Relaxed structures: CdHgSTe

Films of CdHgSTe with (11-20) faces were cut to different thicknesses. Each has the bulk's composition, and bare surfaces. Indices refer to the conventional cell of the ordered crystal (P3m1). The in-plane lattice was held at the bulk's, and all atoms relaxed.

The (11-20) surface of CdHgSTe (P3m1), 4.5 Å film, relaxed in PBE:
8
Lattice="7.2974 0 0 0 7.7267 0 0 0 15.2287" pbc="T T F"
Te 2.621 6.291 6.061
S 6.222 3.977 6.602
Hg 0.102 6.185 7.211
Cd 3.855 4.151 7.378
Cd 3.855 0.288 7.85
Hg 0.102 2.321 8.018
S 6.222 0.114 8.626
Te 2.621 2.428 9.167

The (11-20) surface of CdHgSTe (P3m1), 6.7 Å film, relaxed in PBE:
12
Lattice="7.2974 0 0 0 7.7267 0 0 0 17.4575" pbc="T T F"
Te 2.706 6.73 6.201
S 6.284 3.778 6.573
Cd 3.888 4.332 6.918
Hg 0.207 5.906 6.966
Hg 6.9 2.425 8.729
Te 2.588 2.605 8.729
S 6.315 7.613 8.729
Cd 3.723 7.68 8.729
Cd 3.888 4.332 10.539
Hg 0.207 5.906 10.492
S 6.284 3.778 10.884
Te 2.706 6.73 11.256

The (11-20) surface of CdHgSTe (P3m1), 8.9 Å film, relaxed in PBE:
16
Lattice="7.2974 0 0 0 7.7267 0 0 0 19.6862" pbc="T T F"
Te 2.68 6.561 6.05
S 6.32 3.927 6.631
Cd 3.898 4.293 7.081
Hg 0.203 6.116 7.188
Cd 3.754 7.68 8.42
Hg 7.08 2.4 8.48
S 6.302 7.689 8.815
Te 2.658 2.543 8.863
Te 2.658 6.407 10.823
S 6.302 3.825 10.872
Hg 7.08 6.263 11.206
Cd 3.754 3.817 11.266
Hg 0.203 2.252 12.498
Cd 3.898 0.43 12.605
S 6.32 0.063 13.055
Te 2.68 2.698 13.636
